Ru2CdGa (I4/mmm)

This crystal was built from Fe2ZnGa (I4/mmm) by replacing Fe by Ru, then replacing Zn by Cd.

How was it computed?
PBEsol: plane-wave DFT (our DFT code), gave the structure
HSE06: hybrid DFT (our DFT code), relaxed for itself
PET-OMat-S: machine-learned potential, relaxed for itself

Computing times, on virtual CPUs of a shared AMD EPYC server
Method | k-points | One run
PBEsol (our DFT code) | 10×10×10 | 57 s on 1 CPU
r2SCAN-L (VASP) | 10×10×10 | not given
r2SCAN (our DFT code) | 10×10×10 | 49 s on 1 CPU
HSE06 (our DFT code) | 8×8×8 | 44 s on 12 CPUs
PET-OMat-S | n/a | under 1 s on 1 CPU
PBEsol+DMFT (w2dynamics) | 10×10×10 | not given
One run is the wall time to compute the 8-atom cell from scratch, at fixed geometry with those k-points, plus any analysis of its bands, orbitals and charges, which differs between methods. DMFT's k-points and times are for primitive cells, which can have fewer atoms, and one run covers its bands and all the iterations of its loop.

A machine-learned potential finds that this structure, once disturbed, distorts and gains at least 27 meV per atom. PBEsol: This metal's shear constants change too much with the k-mesh or smearing to give. HSE06 tends to make a metal's bands too wide and its moments too large, so a GGA is often nearer to measurement. The density of states is a broadened average over interpolated bands, and can be 20% or more from the value at the Fermi level itself.

Where are the atoms?
The crystal is tetragonal, I4/mmm (No. 139), with a = 3.763 Å, c = 17.151 Å. Its sites are Ru 4c (0, 1/2, 0), 4e (0, 0, 0.1148); Cd 4d (0, 1/2, 1/4); Ga 4e (0, 0, 0.3929).

What does the calculation predict?
Property | PBEsol | HSE06 | PET-OMat-S
Formation energy (eV/atom) | 0.134 | 0.119 | 0.138
Volume per atom (Å³) | 15.18 | 15.36 | 15.90
Bulk modulus (GPa) | 164 | n/a | n/a
Density of states at E_F (states/eV per atom) | 1.06 | 0.63 | n/a
Highest phonon at Γ (cm⁻¹) | 225 | n/a | 205

It has no band gap in PBEsol, and the states at the Fermi level are mainly Ru d. It has none in HSE06 either. Dynamical mean-field theory (PBEsol+DMFT in w2dynamics; U = 4.7 eV and J = 0.62 eV on Ru d) describes the paramagnet at 600 K. Such results depend on U and J. The paramagnet is a Fermi liquid. It has a mass enhancement of 1.3 and no large unscreened d moment.

What is known of its stability?
At 0 K, PBEsol finds no imaginary vibration at the zone centre, though PET-OMat-S finds it unstable against strain. In PBEsol it is unstable against its elements.